Relaxed structures: RhCu3

In RhCu3, every Rh atom was replaced by Ru, In or Ir. Each began in the structure of RhCu3, and the atoms and the lattice relaxed within its symmetry.

RhCu3 (P-6m2), relaxed in PBEsol (our DFT code):
{"group": "P-6m2", "cell": {"a": 2.584, "c": 8.361}, "sites": [["Cu", "1b", 0, 0, 0.5], ["Cu", "2h", "1/3", "2/3", 0.2578], ["Rh", "1a", 0, 0, 0]]}

RhCu3 (P-6m2), relaxed in LDA (Quantum ESPRESSO):
{"group": "P-6m2", "cell": {"a": 2.56, "c": 8.261}, "sites": [["Cu", "1b", 0, 0, 0.5], ["Cu", "2h", "1/3", "2/3", 0.2586], ["Rh", "1a", 0, 0, 0]]}

RhCu3 (P-6m2), relaxed in r2SCAN+SOC (our DFT code):
{"group": "P-6m2", "cell": {"a": 2.597, "c": 8.389}, "sites": [["Cu", "1b", 0, 0, 0.5], ["Cu", "2h", "1/3", "2/3", 0.2581], ["Rh", "1a", 0, 0, 0]]}

RhCu3 (P-6m2), relaxed in mBEEF (VASP):
{"group": "P-6m2", "cell": {"a": 2.588, "c": 8.373}, "sites": [["Cu", "1b", 0, 0, 0.5], ["Cu", "2h", "1/3", "2/3", 0.2575], ["Rh", "1a", 0, 0, 0]]}

RhCu3 (P-6m2), relaxed in HSE06 (our DFT code):
{"group": "P-6m2", "cell": {"a": 2.613, "c": 8.484}, "sites": [["Cu", "1b", 0, 0, 0.5], ["Cu", "2h", "1/3", "2/3", 0.2545], ["Rh", "1a", 0, 0, 0]]}

RhCu3 (P-6m2), relaxed in HISS+SOC (our DFT code):
{"group": "P-6m2", "cell": {"a": 2.61, "c": 8.481}, "sites": [["Cu", "1b", 0, 0, 0.5], ["Cu", "2h", "1/3", "2/3", 0.2545], ["Rh", "1a", 0, 0, 0]]}

RhCu3 (P-6m2), relaxed in vdW-DF-C09 (SIESTA):
{"group": "P-6m2", "cell": {"a": 2.586, "c": 8.393}, "sites": [["Cu", "1b", 0, 0, 0.5], ["Cu", "2h", "1/3", "2/3", 0.2583], ["Rh", "1a", 0, 0, 0]]}

RuCu3 (P-6m2), relaxed in r2SCAN (our DFT code):
{"group": "P-6m2", "cell": {"a": 2.582, "c": 8.466}, "sites": [["Cu", "1b", 0, 0, 0.5], ["Cu", "2h", "1/3", "2/3", 0.2578], ["Ru", "1a", 0, 0, 0]]}

RuCu3 (P-6m2), relaxed in LDA (Quantum ESPRESSO):
{"group": "P-6m2", "cell": {"a": 2.549, "c": 8.32}, "sites": [["Cu", "1b", 0, 0, 0.5], ["Cu", "2h", "1/3", "2/3", 0.2582], ["Ru", "1a", 0, 0, 0]]}

RuCu3 (P-6m2), relaxed in r2SCAN+SOC (our DFT code):
{"group": "P-6m2", "cell": {"a": 2.582, "c": 8.462}, "sites": [["Cu", "1b", 0, 0, 0.5], ["Cu", "2h", "1/3", "2/3", 0.2579], ["Ru", "1a", 0, 0, 0]]}

RuCu3 (P-6m2), relaxed in mBEEF (VASP):
{"group": "P-6m2", "cell": {"a": 2.573, "c": 8.432}, "sites": [["Cu", "1b", 0, 0, 0.5], ["Cu", "2h", "1/3", "2/3", 0.2571], ["Ru", "1a", 0, 0, 0]]}

RuCu3 (P-6m2), relaxed in HSE06 (our DFT code):
{"group": "P-6m2", "cell": {"a": 2.581, "c": 8.654}, "sites": [["Cu", "1b", 0, 0, 0.5], ["Cu", "2h", "1/3", "2/3", 0.2551], ["Ru", "1a", 0, 0, 0]]}

RuCu3 (P-6m2), relaxed in HISS+SOC (our DFT code):
{"group": "P-6m2", "cell": {"a": 2.574, "c": 8.656}, "sites": [["Cu", "1b", 0, 0, 0.5], ["Cu", "2h", "1/3", "2/3", 0.255], ["Ru", "1a", 0, 0, 0]]}

RuCu3 (P-6m2), relaxed in vdW-DF-C09 (SIESTA):
{"group": "P-6m2", "cell": {"a": 2.574, "c": 8.451}, "sites": [["Cu", "1b", 0, 0, 0.5], ["Cu", "2h", "1/3", "2/3", 0.2581], ["Ru", "1a", 0, 0, 0]]}

InCu3 (P-6m2), unstable to distortion according to a learned potential, relaxed in r2SCAN (our DFT code):
{"group": "P-6m2", "cell": {"a": 2.845, "c": 8.286}, "sites": [["Cu", "1b", 0, 0, 0.5], ["Cu", "2h", "1/3", "2/3", 0.272], ["In", "1a", 0, 0, 0]]}

InCu3 (P-6m2), unstable to distortion according to a learned potential, relaxed in PBEsol (our DFT code):
{"group": "P-6m2", "cell": {"a": 2.824, "c": 8.257}, "sites": [["Cu", "1b", 0, 0, 0.5], ["Cu", "2h", "1/3", "2/3", 0.2714], ["In", "1a", 0, 0, 0]]}

InCu3 (P-6m2), unstable to distortion according to a learned potential, relaxed in LDA (Quantum ESPRESSO):
{"group": "P-6m2", "cell": {"a": 2.793, "c": 8.109}, "sites": [["Cu", "1b", 0, 0, 0.5], ["Cu", "2h", "1/3", "2/3", 0.2715], ["In", "1a", 0, 0, 0]]}

InCu3 (P-6m2), unstable to distortion according to a learned potential, relaxed in r2SCAN+SOC (our DFT code):
{"group": "P-6m2", "cell": {"a": 2.844, "c": 8.289}, "sites": [["Cu", "1b", 0, 0, 0.5], ["Cu", "2h", "1/3", "2/3", 0.272], ["In", "1a", 0, 0, 0]]}

InCu3 (P-6m2), unstable to distortion according to a learned potential, relaxed in mBEEF (VASP):
{"group": "P-6m2", "cell": {"a": 2.825, "c": 8.351}, "sites": [["Cu", "1b", 0, 0, 0.5], ["Cu", "2h", "1/3", "2/3", 0.2732], ["In", "1a", 0, 0, 0]]}

InCu3 (P-6m2), unstable to distortion according to a learned potential, relaxed in HSE06 (our DFT code):
{"group": "P-6m2", "cell": {"a": 2.878, "c": 8.435}, "sites": [["Cu", "1b", 0, 0, 0.5], ["Cu", "2h", "1/3", "2/3", 0.2701], ["In", "1a", 0, 0, 0]]}

InCu3 (P-6m2), unstable to distortion according to a learned potential, relaxed in HISS+SOC (our DFT code):
{"group": "P-6m2", "cell": {"a": 2.862, "c": 8.457}, "sites": [["Cu", "1b", 0, 0, 0.5], ["Cu", "2h", "1/3", "2/3", 0.2687], ["In", "1a", 0, 0, 0]]}

InCu3 (P-6m2), unstable to distortion according to a learned potential, relaxed in vdW-DF-C09 (SIESTA):
{"group": "P-6m2", "cell": {"a": 2.819, "c": 8.347}, "sites": [["Cu", "1b", 0, 0, 0.5], ["Cu", "2h", "1/3", "2/3", 0.2734], ["In", "1a", 0, 0, 0]]}

IrCu3 (P-6m2), relaxed in PBEsol (our DFT code):
{"group": "P-6m2", "cell": {"a": 2.607, "c": 8.373}, "sites": [["Cu", "1b", 0, 0, 0.5], ["Cu", "2h", "1/3", "2/3", 0.2594], ["Ir", "1a", 0, 0, 0]]}

IrCu3 (P-6m2), relaxed in LDA (Quantum ESPRESSO):
{"group": "P-6m2", "cell": {"a": 2.586, "c": 8.264}, "sites": [["Cu", "1b", 0, 0, 0.5], ["Cu", "2h", "1/3", "2/3", 0.2604], ["Ir", "1a", 0, 0, 0]]}

IrCu3 (P-6m2), relaxed in r2SCAN+SOC (our DFT code):
{"group": "P-6m2", "cell": {"a": 2.618, "c": 8.407}, "sites": [["Cu", "1b", 0, 0, 0.5], ["Cu", "2h", "1/3", "2/3", 0.2599], ["Ir", "1a", 0, 0, 0]]}

IrCu3 (P-6m2), relaxed in mBEEF (VASP):
{"group": "P-6m2", "cell": {"a": 2.593, "c": 8.383}, "sites": [["Cu", "1b", 0, 0, 0.5], ["Cu", "2h", "1/3", "2/3", 0.2575], ["Ir", "1a", 0, 0, 0]]}

IrCu3 (P-6m2), relaxed in HSE06 (our DFT code):
{"group": "P-6m2", "cell": {"a": 2.618, "c": 8.588}, "sites": [["Cu", "1b", 0, 0, 0.5], ["Cu", "2h", "1/3", "2/3", 0.2565], ["Ir", "1a", 0, 0, 0]]}

IrCu3 (P-6m2), relaxed in HISS+SOC (our DFT code):
{"group": "P-6m2", "cell": {"a": 2.622, "c": 8.54}, "sites": [["Cu", "1b", 0, 0, 0.5], ["Cu", "2h", "1/3", "2/3", 0.2566], ["Ir", "1a", 0, 0, 0]]}

IrCu3 (P-6m2), relaxed in vdW-DF-C09 (SIESTA):
{"group": "P-6m2", "cell": {"a": 2.61, "c": 8.403}, "sites": [["Cu", "1b", 0, 0, 0.5], ["Cu", "2h", "1/3", "2/3", 0.2599], ["Ir", "1a", 0, 0, 0]]}
